Triclinic La2PdAuAg4 from first principles

La2PdAuAg4 was built from LaAuAg2 (Ama2) by replacing 50% of the Au by Pd in an ordered pattern, then rearranging the Pd and Au atoms into a pattern of space group P1.

The geometry is from r2SCAN (our DFT code, 500 eV cutoff). Single-point runs followed with the hybrid HSE06 (our DFT code). Values from PBEsol (our DFT code) follow a separate relaxation.

Computing times, on virtual CPUs of a shared AMD EPYC server
Method | k-points | One run
r2SCAN (our DFT code) | 5×5×4 | 2.4 min on 8 CPUs
r2SCAN (VASP) | 5×5×4 | not given
PBEsol (our DFT code) | 5×5×4 | 2.6 min on 6 CPUs
HSE06 (our DFT code) | 5×5×4 | 4 min on 16 CPUs
One run is the wall time to compute the 24-atom cell from scratch, at fixed geometry with those k-points, plus any analysis of its bands, orbitals and charges, which differs between methods.

HSE06 tends to make a metal's bands too wide and its moments too large, so a GGA is often nearer to measurement. The density of states is a broadened average over interpolated bands, and can be 20% or more from the value at the Fermi level itself.

The crystal is triclinic (P1). Its primitive cell in fractional coordinates:
a, b, c = 8.047, 8.071, 9.256 Å; α, β, γ = 98.73°, 81.54°, 119.2°
Ag 0.8995 0.1051 0.2073
Ag 0.2289 0.7687 0.5398
Ag 0.564 0.4351 0.8708
Ag 0.7311 0.268 0.0363
Ag 0.0671 0.9382 0.3688
Ag 0.3972 0.6021 0.7057
Ag 0.466 0.9719 0.2553
Ag 0.7987 0.6374 0.5876
Ag 0.1308 0.3044 0.9219
Ag 0.8705 0.7034 0.083
Ag 0.1942 0.3691 0.4257
Ag 0.5246 0.0283 0.7568
La 0.0468 0.548 0.2494
La 0.3837 0.2116 0.5842
La 0.7153 0.8803 0.9174
La 0.2833 0.1101 0.0749
La 0.6204 0.7904 0.4189
La 0.9535 0.457 0.7503
Pd 0.7667 0.2366 0.4742
Pd 0.0952 0.8995 0.8048
Pd 0.2584 0.7338 0.9689
Au 0.43 0.5708 0.1352
Au 0.5992 0.4 0.3056
Au 0.9342 0.071 0.6386

Method | Formation energy (eV/atom) | Volume per atom (Å³) | Density of states within 0.4 eV of E_F (states/eV per atom)
r2SCAN | −0.396 | 21.54 | 0.38
HSE06 | n/a | n/a | 0.31
PBEsol | −0.370 | 20.63 | 0.36

It has no band gap in r2SCAN. It has none in HSE06 either. The machine-learned potential SevenNet-l3i5 has no result, as it relaxes the crystal to another structure.